Relaxed structures: AgCu6

Films of AgCu6 with (001) faces were cut to different thicknesses. Each has the bulk's composition, and bare surfaces. Indices refer to the conventional cell of the ordered crystal (C2/m). On the cubic axes of the simpler crystal in which Cu and Ag aren't told apart, (001) is of the type {210}. The in-plane lattice was held at the bulk's, and all atoms relaxed.

AgCu6 (C2/m), relaxed in PBEsol (GPAW):
{"group": "C2/m", "cell": {"a": 8.206, "b": 3.639, "c": 5.792, "beta": 97.71}, "sites": [["Ag", "2d", 0, 0.5, 0.5], ["Cu", "4i", 0.0753, 0, 0.2041], ["Cu", "4i", 0.1435, 0.5, 0.935], ["Cu", "4i", 0.2156, 0, 0.653]]}

The (001) surface of AgCu6 (C2/m), 5.7 Å film, relaxed in r2SCAN (VASP):
7
Lattice="3.6435 0 0 -1.8217 4.117 0 0 0 17.9846" pbc="T T F"
Cu 1.822 1.215 6.593
Cu 1.822 3.651 7.278
Cu 0 2.066 8.008
Ag 1.822 0.39 8.992
Cu 1.822 2.83 9.977
Cu 0 1.245 10.706
Cu 0 3.681 11.391

The (001) surface of AgCu6 (C2/m), 5.7 Å film, relaxed in PBEsol (GPAW):
7
Lattice="3.6393 0 0 -1.8196 4.1028 0 0 0 17.9846" pbc="T T F"
Cu 1.82 1.213 6.605
Cu 1.82 3.642 7.292
Cu 0 2.058 8.034
Ag 1.82 0.388 8.992
Cu 1.82 2.821 9.951
Cu 0 1.237 10.693
Cu 0 3.666 11.38

The (001) surface of AgCu6 (C2/m), 11.5 Å film, relaxed in r2SCAN (VASP):
14
Lattice="3.6435 0 0 -1.8217 4.117 0 0 0 23.7133" pbc="T T F"
Cu 1.822 1.206 6.592
Cu 1.822 3.64 7.253
Cu 0 2.045 8.008
Ag 1.822 0.355 8.978
Cu 1.822 2.824 9.876
Cu 0 1.235 10.684
Cu 0 3.663 11.478
Cu 1.822 2.012 12.235
Cu 0 0.323 13.03
Cu 0 2.851 13.838
Ag 1.822 1.203 14.736
Cu 1.822 3.63 15.706
Cu 0 2.036 16.461
Cu 1.822 0.352 17.121

The (001) surface of AgCu6 (C2/m), 11.5 Å film, relaxed in PBEsol (GPAW):
14
Lattice="3.6393 0 0 -1.8196 4.1028 0 0 0 23.7133" pbc="T T F"
Cu 1.82 1.192 6.608
Cu 1.82 3.623 7.28
Cu 0 2.033 8.036
Ag 1.82 0.355 8.989
Cu 1.82 2.816 9.874
Cu 0 1.227 10.68
Cu 0 3.651 11.478
Cu 1.82 2.005 12.236
Cu 0 0.326 13.033
Cu 0 2.84 13.839
Ag 1.82 1.198 14.724
Cu 1.82 3.623 15.677
Cu 0 2.033 16.434
Cu 1.82 0.361 17.105

The (001) surface of AgCu6 (C2/m), 17.2 Å film, relaxed in r2SCAN (VASP):
21
Lattice="3.6435 0 0 -1.8217 4.117 0 0 0 29.4419" pbc="T T F"
Cu 1.822 1.176 6.53
Cu 1.822 3.618 7.197
Cu 0 2.025 7.945
Ag 1.822 0.338 8.929
Cu 1.822 2.805 9.819
Cu 0 1.217 10.641
Cu 0 3.644 11.439
Cu 1.822 1.995 12.197
Cu 0 0.307 12.997
Cu 0 2.824 13.813
Ag 1.822 1.169 14.721
Cu 1.822 3.63 15.629
Cu 0 2.03 16.445
Cu 1.822 0.342 17.245
Cu 1.822 2.81 18.003
Cu 0 1.121 18.801
Cu 0 3.649 19.623
Ag 1.822 1.999 20.513
Cu 0 0.312 21.497
Cu 0 2.836 22.245
Cu 1.822 1.161 22.912

The (001) surface of AgCu6 (C2/m), 17.2 Å film, relaxed in PBEsol (GPAW):
21
Lattice="3.6393 0 0 -1.8196 4.1028 0 0 0 29.4419" pbc="T T F"
Cu 1.82 1.172 6.59
Cu 1.82 3.606 7.261
Cu 0 2.015 8.015
Ag 1.82 0.337 8.979
Cu 1.82 2.797 9.851
Cu 0 1.21 10.669
Cu 0 3.631 11.468
Cu 1.82 1.987 12.221
Cu 0 0.306 13.021
Cu 0 2.812 13.834
Ag 1.82 1.165 14.721
Cu 1.82 3.62 15.608
Cu 0 2.023 16.421
Cu 1.82 0.342 17.221
Cu 1.82 2.801 17.974
Cu 0 1.119 18.772
Cu 0 3.635 19.591
Ag 1.82 1.992 20.463
Cu 0 0.314 21.427
Cu 0 2.826 22.181
Cu 1.82 1.157 22.852
